In2Si2TeS5 (Cm)

This crystal was built from InSiTe3 (P-31m) by replacing 83.3% of the Te by S in an ordered pattern.

Method
Our DFT code relaxed the cell in r2SCAN+D3(BJ), with our DFT code's soft PAW datasets, plane waves to 500 eV, Gaussian smearing of 0.02 eV. A copy was also relaxed with the hybrid HSE06+D3(BJ) (our DFT code) and rVV10 (our DFT code).

Computing times, on virtual CPUs of a shared Intel Xeon server
Method | k-points | One run
r2SCAN+D3(BJ) (our DFT code) | 4×4×4 | 2.1 min on 1 CPU
rVV10 (our DFT code) | 4×4×4 | 81 s on 1 CPU
r2SCAN (VASP) | 4×4×4 | not given
DD-RSH-CAM (VASP) | 3×3×2 | not given
HSE06+D3(BJ) (our DFT code) | 3×3×3 | 4.4 min on 1 CPU
One run is the wall time to compute the 10-atom cell from scratch, at fixed geometry with those k-points, plus any analysis of its bands, orbitals and charges, which differs between methods. One run of DD-RSH-CAM (VASP) leaves out the run for its permittivity. Semilocal runs correct the energies, forces and stresses of HSE06+D3(BJ) (our DFT code) for a coarse k-mesh, and a single run's time leaves them out.

Spin-orbit coupling is left out of the properties listed below, though the crystal holds Te. The formation energy's elemental references include the S8 molecule. HSE06+D3(BJ) (our DFT code): In tests on layered crystals, this functional made a layer's own lattice about 1% too small, and put the layers about 3% too close. The HSE06+D3(BJ) k-mesh is coarse, which can put its gap about 0.05 eV off.

Structure
The crystal is monoclinic, Cm (No. 8), with a = 6.421 Å, b = 10.891 Å, c = 6.725 Å, β = 90.0°. Its sites are Si 2a (0.020, 0, 0.829), 2a (0.999, 0, 0.165); In 4b (0.495, 0.1689, 0.010); S 4b (0.171, 0.1681, 0.759), 4b (0.337, 0.3361, 0.252), 2a (0.320, 0, 0.254); Te 2a (0.654, 0, 0.710). In has 5 S at 2.64 to 2.73 and 1 Te at 2.91 Å.

Properties
Property | r2SCAN+D3(BJ) | HSE06+D3(BJ) | rVV10
Band gap (eV) | 1.51 | 1.91 | 0.74
Formation energy (eV/atom) | −0.709 | −0.701 | −0.591
Volume per atom (Å³) | 23.51 | 22.26 | 24.21
Bulk modulus (GPa) | n/a | 39 | 33
Harmonic-mean electron mass (m_e) | 0.209 | 0.196 | 0.155
Harmonic-mean hole mass (m_e) | 0.86 | 0.71 | 0.77

In r2SCAN+D3(BJ) the gap is indirect; the valence edge is mainly S p and Te p; the conduction edge is mainly In s and S p.

Stability
At 0 K, r2SCAN+D3(BJ) finds no imaginary vibration at the zone centre. Its r2SCAN+D3(BJ) energy of mixing from InSiTe3 and InSiS3 in the P-31m structure is +16 meV/atom.